Trigonal KLiBe2As2 from first principles

This crystal was modelled from KLiBe2P2 (P-3m1) by replacing P by As.

Structure relaxed by r2SCAN in the program VASP. Also run on that structure: the hybrid HSE06 (VASP).

Computing times, on virtual CPUs of a shared Intel Xeon server
Method | k-points | One run
r2SCAN (VASP) | 8×8×3 | not given
rSCAN (GPAW) | 8×8×3 | 83 s on 2 CPUs
MS0 (VASP) | 8×8×3 | not given
HSE06 (VASP) | 5×5×2 | not given
HSE12s (VASP) | 5×5×2 | not given
One run is the wall time to compute the 6-atom cell from scratch, at fixed geometry with those k-points, plus any analysis of its bands, orbitals and charges, which differs between methods.

A mobility here is the drift mobility that phonons alone allow, with no impurities, defects or alloy disorder; a Hall mobility can be 0.6 to 2 times that. It is from the Boltzmann equation at the r2SCAN geometry, with bands fitted to a separate HSE06 run and spin–orbit coupling added. The phonons and couplings are PBEsol's, as the program for them takes no meta-GGA. The phonons are adjusted to match the speeds of sound and zone-centre vibrations of r2SCAN (VASP), and PBEsol's permittivity is lowered by a rule tuned to measured ones. In tests with r2SCAN the mobility was 0.7 to 1.2 times the highest measured one for the purest crystals (Si, Ge, GaAs and InP). Across 33 crystals this ratio was typically 1.3, as it was with PBEsol, and between 0.8 and 5 in four cases out of five. A change of under about 10% can be numerical.

data_KLiBe2As2
_symmetry_space_group_name_H-M 'P-3m1'
_symmetry_Int_Tables_number 164
_cell_length_a 3.823
_cell_length_b 3.823
_cell_length_c 8.93
_cell_angle_alpha 90
_cell_angle_beta 90
_cell_angle_gamma 120
loop_
_atom_site_label
_atom_site_fract_x
_atom_site_fract_y
_atom_site_fract_z
Li1 0 0 0.5
Be1 0.3333 0.6667 0.3034
As1 0.6667 0.3333 0.2913
K1 0 0 0

Band gap (eV): r2SCAN gives 1.63, HSE06 gives 1.98
Formation energy (eV/atom): r2SCAN gives −0.556
Volume per atom (Å³): r2SCAN gives 18.84
Electron mobility at 300 K (mean over directions), in cm²/(V s): r2SCAN gives 37.7

In r2SCAN the gap is indirect; the valence edge is mainly As p and Be p. The machine-learned potential PET-OMAD-S+D3(BJ) disagrees on the volume per atom, giving 16.39 Å³. PBEsol+SOC in the program VASP disagrees on the band gap, giving 1.11 eV.

At 0 K, r2SCAN finds no imaginary vibration at the zone centre.